Relaxed structures: BaRh2

One point defect at a time was put into BaRh2: Rh vacancy; Ba vacancy; C interstitial. The perfect cell has 24 atoms. Its lattice was held, and the atoms relaxed.

BaRh2 (Fd-3m), relaxed in PBEsol (Quantum ESPRESSO):
{"group": "Fd-3m", "origin": 2, "cell": {"a": 7.786}, "sites": [["Ba", "8b", 0.125, 0.125, 0.625], ["Rh", "16c", 0, 0, 0]]}

A neutral Rh vacancy in BaRh2 (Fd-3m), 24-atom cell, relaxed in r2SCAN (VASP):
{"group": "R-3m", "cell": {"a": 11.124, "c": 13.624}, "sites": [["Ba", "6c", 0, 0, 0.1212], ["Ba", "18h", 0.0075, 0.5037, 0.1247], ["Rh", "9d", 0, 0.5, 0.5], ["Rh", "18f", 0, 0.2488, 0], ["Rh", "18h", 0.0818, 0.1636, 0.6799]]}

A neutral Rh vacancy in BaRh2 (Fd-3m), 24-atom cell, relaxed in PBEsol (Quantum ESPRESSO):
{"group": "R-3m", "cell": {"a": 11.012, "c": 13.486}, "sites": [["Ba", "6c", 0, 0, 0.1211], ["Ba", "18h", 0.0081, 0.5041, 0.1248], ["Rh", "9d", 0, 0.5, 0.5], ["Rh", "18f", 0, 0.2492, 0], ["Rh", "18h", 0.082, 0.1639, 0.6795]]}

A neutral Ba vacancy in BaRh2 (Fd-3m), 24-atom cell, relaxed in r2SCAN (VASP):
{"group": "P-43m", "cell": {"a": 7.866}, "sites": [["Ba", "3c", 0, 0.5, 0.5], ["Ba", "4e", 0.2398, 0.2398, 0.7602], ["Rh", "4e", 0.379, 0.379, 0.379], ["Rh", "12i", 0.1187, 0.1187, 0.3579]]}

A neutral Ba vacancy in BaRh2 (Fd-3m), 24-atom cell, relaxed in PBEsol (Quantum ESPRESSO):
{"group": "P-43m", "cell": {"a": 7.786}, "sites": [["Ba", "3c", 0, 0.5, 0.5], ["Ba", "4e", 0.2417, 0.2417, 0.7583], ["Rh", "4e", 0.3781, 0.3781, 0.3781], ["Rh", "12i", 0.1186, 0.1186, 0.3585]]}

A neutral C interstitial in BaRh2 (Fd-3m), 24-atom cell, relaxed in r2SCAN (VASP):
{"group": "P-43m", "cell": {"a": 7.866}, "sites": [["Ba", "1a", 0, 0, 0], ["Ba", "3c", 0, 0.5, 0.5], ["Ba", "4e", 0.2483, 0.2483, 0.7517], ["C", "1b", 0.5, 0.5, 0.5], ["Rh", "4e", 0.36, 0.36, 0.36], ["Rh", "12i", 0.1215, 0.1215, 0.3748]]}

A neutral C interstitial in BaRh2 (Fd-3m), 24-atom cell, relaxed in PBEsol (Quantum ESPRESSO):
{"group": "R3m", "cell": {"a": 11.012, "c": 13.486}, "sites": [["Ba", "3a", 0, 0, 0.0029], ["Ba", "3a", 0, 0, 0.2518], ["Ba", "9b", "1/6", "1/3", 0.3362], ["Ba", "9b", 0.1674, 0.3348, 0.5866], ["C", "3a", 0, 0, 0.503], ["Rh", "3a", 0, 0, 0.6434], ["Rh", "9b", 0.003, 0.5015, 0.6257], ["Rh", "9b", 0.0843, 0.1687, 0.7973], ["Rh", "9b", 0.1872, 0.0936, 0.4561], ["Rh", "18c", 0.0873, 0.4171, 0.7943]]}
